Relaxed structures: K2TiBr4I2

Hydrostatic pressure was applied to K2TiBr4I2. The atoms and the lattice relaxed at each pressure.

K2TiBr4I2 (C2/m), relaxed in HSE06 (VASP):
{"group": "C2/m", "cell": {"a": 13.328, "b": 7.543, "c": 7.788, "beta": 123.41}, "sites": [["Br", "8j", 0.0379, 0.2336, 0.8151], ["I", "4i", 0.2417, 0, 0.3132], ["K", "4i", 0.2468, 0.5, 0.2131], ["Ti", "2a", 0, 0, 0]]}

K2TiBr4I2 (C2/m), relaxed in SCAN (VASP):
{"group": "C2/m", "cell": {"a": 13.169, "b": 7.432, "c": 7.638, "beta": 124.04}, "sites": [["Br", "8j", 0.0356, 0.2377, 0.8073], ["I", "4i", 0.2485, 0, 0.3205], ["K", "4i", 0.249, 0.5, 0.2128], ["Ti", "2a", 0, 0, 0]]}

K2TiBr4I2 (C2/m), at 1.5 GPa, relaxed in HSE06 (VASP):
{"group": "C2/m", "cell": {"a": 13.059, "b": 7.275, "c": 7.383, "beta": 124.14}, "sites": [["Br", "8j", 0.0286, 0.2406, 0.7934], ["I", "4i", 0.2499, 0.5, 0.686], ["K", "4i", 0.2486, 0, 0.7847], ["Ti", "2a", 0, 0, 0]]}

K2TiBr4I2 (C2/m), at 1.5 GPa, relaxed in PBEsol (VASP):
{"group": "C2/m", "cell": {"a": 12.841, "b": 7.12, "c": 7.221, "beta": 124.2}, "sites": [["Br", "8j", 0.0272, 0.2453, 0.2676], ["I", "4i", 0.2456, 0.5, 0.8101], ["K", "4i", 0.2475, 0, 0.7093], ["Ti", "2a", 0, 0, 0]]}

K2TiBr4I2 (C2/m), at 1.5 GPa, relaxed in r2SCAN (VASP):
{"group": "C2/m", "cell": {"a": 13.044, "b": 7.234, "c": 7.33, "beta": 124.03}, "sites": [["Br", "8j", 0.0289, 0.243, 0.7908], ["I", "4i", 0.2485, 0.5, 0.6825], ["K", "4i", 0.2484, 0, 0.7875], ["Ti", "2a", 0, 0, 0]]}

K2TiBr4I2 (C2/m), at 3 GPa, relaxed in HSE06 (VASP):
{"group": "C2/m", "cell": {"a": 12.824, "b": 7.112, "c": 7.195, "beta": 123.96}, "sites": [["Br", "8j", 0.0265, 0.2447, 0.2671], ["I", "4i", 0.2471, 0.5, 0.8098], ["K", "4i", 0.2473, 0, 0.7103], ["Ti", "2a", 0, 0, 0]]}

K2TiBr4I2 (C2/m), at 3 GPa, relaxed in PBEsol (VASP):
{"group": "C2/m", "cell": {"a": 12.608, "b": 6.98, "c": 7.064, "beta": 123.77}, "sites": [["Br", "8j", 0.0262, 0.2487, 0.2711], ["I", "4i", 0.2438, 0.5, 0.8088], ["K", "4i", 0.2468, 0, 0.7072], ["Ti", "2a", 0, 0, 0]]}

K2TiBr4I2 (C2/m), at 3 GPa, relaxed in r2SCAN (VASP):
{"group": "C2/m", "cell": {"a": 12.821, "b": 7.09, "c": 7.168, "beta": 123.78}, "sites": [["Br", "8j", 0.0274, 0.2465, 0.2701], ["I", "4i", 0.2463, 0.5, 0.8117], ["K", "4i", 0.2473, 0, 0.7075], ["Ti", "2a", 0, 0, 0]]}

K2TiBr4I2 (C2/m), at 6 GPa, relaxed in HSE06 (VASP):
{"group": "C2/m", "cell": {"a": 12.464, "b": 6.898, "c": 6.97, "beta": 123.5}, "sites": [["Br", "8j", 0.0257, 0.2498, 0.2724], ["I", "4i", 0.2442, 0.5, 0.8081], ["K", "4i", 0.2465, 0, 0.7079], ["Ti", "2a", 0, 0, 0]]}

K2TiBr4I2 (C2/m), at 6 GPa, relaxed in PBEsol (VASP):
{"group": "C2/m", "cell": {"a": 12.302, "b": 6.791, "c": 6.867, "beta": 123.42}, "sites": [["Br", "8j", 0.026, 0.253, 0.2761], ["I", "4i", 0.2417, 0.5, 0.8089], ["K", "4i", 0.2463, 0, 0.705], ["Ti", "2a", 0, 0, 0]]}

K2TiBr4I2 (C2/m), at 6 GPa, relaxed in r2SCAN (VASP):
{"group": "C2/m", "cell": {"a": 12.487, "b": 6.895, "c": 6.966, "beta": 123.39}, "sites": [["Br", "8j", 0.0269, 0.2509, 0.2748], ["I", "4i", 0.2438, 0.5, 0.8108], ["K", "4i", 0.2465, 0, 0.7054], ["Ti", "2a", 0, 0, 0]]}

K2TiBr4I2 (C2/m), at 6 GPa, relaxed in SCAN (VASP):
{"group": "C2/m", "cell": {"a": 12.454, "b": 6.87, "c": 6.943, "beta": 123.19}, "sites": [["Br", "8j", 0.0265, 0.2511, 0.2748], ["I", "4i", 0.2439, 0.5, 0.8113], ["K", "4i", 0.246, 0, 0.7037], ["Ti", "2a", 0, 0, 0]]}
